Crystal record: Cu2CoGaSe4 (I-42m)

This crystal was built from Cu2MnGaSe4 (I-42m) by replacing Mn by Co.

Method
The geometry is from PBEsol (VASP, 500 eV cutoff) under symmetry constraints. Single-point runs followed with r2SCAN (GPAW). Values from the machine-learned potential MACE-MPA-0 follow a separate relaxation.

Computing times, on virtual CPUs of a shared Intel Xeon server
Method | k-points | One run
PBEsol (VASP) | 10×10×10 | not given
r2SCAN (GPAW) | 10×10×10 | 11 min on 8 CPUs
v2-sregTM (VASP) | 10×10×10 | not given
HSE06 (VASP) | 6×6×6 | not given
MACE-MPA-0 | n/a | under 1 s on 1 CPU
PBEsol+DMFT (w2dynamics) | 6×6×6 | not given
One run is the wall time to compute the 8-atom cell from scratch, at fixed geometry with those k-points, plus any analysis of its bands, orbitals and charges, which differs between methods. DMFT's k-points and times are for primitive cells, which can have fewer atoms, and one run covers its bands and all the iterations of its loop.

Bulk Cu2CoGaSe4 was computed with parallel spins. At its relaxed geometry under PBEsol, one antiparallel start ends within 15 meV per magnetic atom, so the true order is left open.

Properties
Formation energy (eV/atom): PBEsol gives −0.266, MACE-MPA-0 gives −0.307
Spin moment per atom (μB): PBEsol gives 0.30, r2SCAN gives 0.29
Volume per atom (Å³): PBEsol gives 20.46, MACE-MPA-0 gives 21.66
Bulk modulus (GPa): MACE-MPA-0 gives 60

It has no band gap in PBEsol, and the states at the Fermi level are mainly Co d, Se p and Cu d. Dynamical mean-field theory (PBEsol+DMFT in w2dynamics; U = 7.3 eV and J = 0.88 eV on Co d; a static U of 3 eV on Se p) describes the paramagnet at 600 K. Such results depend on U and J, and some true Mott insulators stay metals. The paramagnet is a bad metal, in which d electrons of Co scatter too strongly to form quasiparticles, so it has no mass enhancement. It has unscreened d moments of up to 1.7 μB.

Stability
At 0 K, MACE-MPA-0 finds no imaginary vibration in a supercell of 64 atoms.

Structure
The crystal is tetragonal (I-42m). Its primitive cell in JSON:
{"lattice_angstrom": [[-2.7336, 2.7336, 5.4772], [2.7336, -2.7336, 5.4772], [2.7336, 2.7336, -5.4772]], "species": ["Co", "Cu", "Cu", "Ga", "Se", "Se", "Se", "Se"], "fractional": [[0.0, 0.0, 0.0], [0.25, 0.75, 0.5], [0.75, 0.25, 0.5], [0.5, 0.5, 0.0], [0.1136, 0.6343, 0.0], [0.3657, 0.3657, 0.4793], [0.6343, 0.1136, 0.0], [0.8864, 0.8864, 0.5207]]}